Relaxed structures: GaS

The crystal structure of GaS was changed from R3m to R-3m or NiAs type. The composition was held, and the atoms and the lattice relaxed within each structure's symmetry.

GaS (R3m), relaxed in rev-vdW-DF2 (Quantum ESPRESSO):
{"group": "R3m", "cell": {"a": 3.609, "c": 23.219}, "sites": [["Ga", "3a", 0, 0, 0.1008], ["Ga", "3a", 0, 0, 0.9954], ["S", "3a", 0, 0, 0.2819], ["S", "3a", 0, 0, 0.481]]}

GaS (R3m), relaxed in PBEsol+D3(BJ) (VASP):
{"group": "R3m", "cell": {"a": 3.533, "c": 22.403}, "sites": [["Ga", "3a", 0, 0, 0.102], ["Ga", "3a", 0, 0, 0.9941], ["S", "3a", 0, 0, 0.2788], ["S", "3a", 0, 0, 0.4841]]}

GaS (R3m), relaxed in r2SCAN+rVV10 (VASP):
{"group": "R3m", "cell": {"a": 3.577, "c": 23.272}, "sites": [["Ga", "3a", 0, 0, 0.1004], ["Ga", "3a", 0, 0, 0.9957], ["S", "3a", 0, 0, 0.2829], ["S", "3a", 0, 0, 0.48]]}

GaS (R-3m), relaxed in PBEsol+D3(BJ) (VASP):
{"group": "R-3m", "cell": {"a": 3.54, "c": 22.423}, "sites": [["Ga", "6c", 0, 0, 0.0538], ["S", "6c", 0, 0, 0.231]]}

GaS (P63/mmc), unstable to distortion according to a learned potential, relaxed in PBEsol+D3(BJ) (VASP):
{"group": "P6_3/mmc", "cell": {"a": 3.506, "c": 6.382}, "sites": [["Ga", "2a", 0, 0, 0], ["S", "2c", "1/3", "2/3", 0.25]]}

GaS (P63/mmc), unstable to distortion according to a learned potential, relaxed in r2SCAN+rVV10 (VASP):
{"group": "P6_3/mmc", "cell": {"a": 3.57, "c": 6.444}, "sites": [["Ga", "2a", 0, 0, 0], ["S", "2c", "1/3", "2/3", 0.25]]}
